TaNbN2 (P321)

The starting structure is that of TaN (P-62m), with 1/2 of the Ta replaced by Nb in one ordered arrangement.

We optimised the atoms and lattice with plane-wave PBEsol in VASP, keeping the symmetry. For comparison we relaxed it with the machine-learned potential PET-OMAD-S.

Computing times, on virtual CPUs of a shared server
Method | k-points | One run
PBEsol (VASP) | 7×7×6 | not given
r2SCAN (Quantum ESPRESSO) | 7×7×6 | 7.1 min on 16 CPUs
PET-OMAD-S | n/a | under 1 s on 1 CPU
One run is the wall time to compute the 12-atom cell from scratch, at fixed geometry with those k-points, plus any analysis of its bands, orbitals and charges, which differs between methods.

The density of states is a broadened average over interpolated bands, and can be 20% or more from the value at the Fermi level itself.

Property | Method and value
Formation energy (eV/atom) | PBEsol gives −1.370, PET-OMAD-S gives −1.311
Volume per atom (Å³) | PBEsol gives 11.24, PET-OMAD-S gives 11.27
Bulk modulus (GPa) | PET-OMAD-S gives 283
Density of states within 0.4 eV of E_F (states/eV per atom) | PBEsol gives 0.13

It has no band gap in PBEsol, and the states at the Fermi level are mainly Nb d and Ta d.

At 0 K, PET-OMAD-S finds no imaginary vibration in a supercell of 48 atoms.

The crystal is trigonal (P321). Its primitive cell in JSON:
{"lattice_angstrom": [[5.1892, 0.0, 0.0], [-2.5946, 4.494, 0.0], [0.0, 0.0, 5.782]], "species": ["N", "N", "N", "N", "N", "N", "Nb", "Nb", "Nb", "Ta", "Ta", "Ta"], "fractional": [[0.3935, 0.0, 0.0], [0.6065, 0.6065, 0.0], [0.0, 0.3935, 0.0], [0.3917, 0.0, 0.5], [0.6083, 0.6083, 0.5], [0.0, 0.3917, 0.5], [0.0, 0.0, 0.0], [0.3333, 0.6667, 0.2491], [0.6667, 0.3333, 0.7509], [0.6667, 0.3333, 0.249], [0.0, 0.0, 0.5], [0.3333, 0.6667, 0.751]]}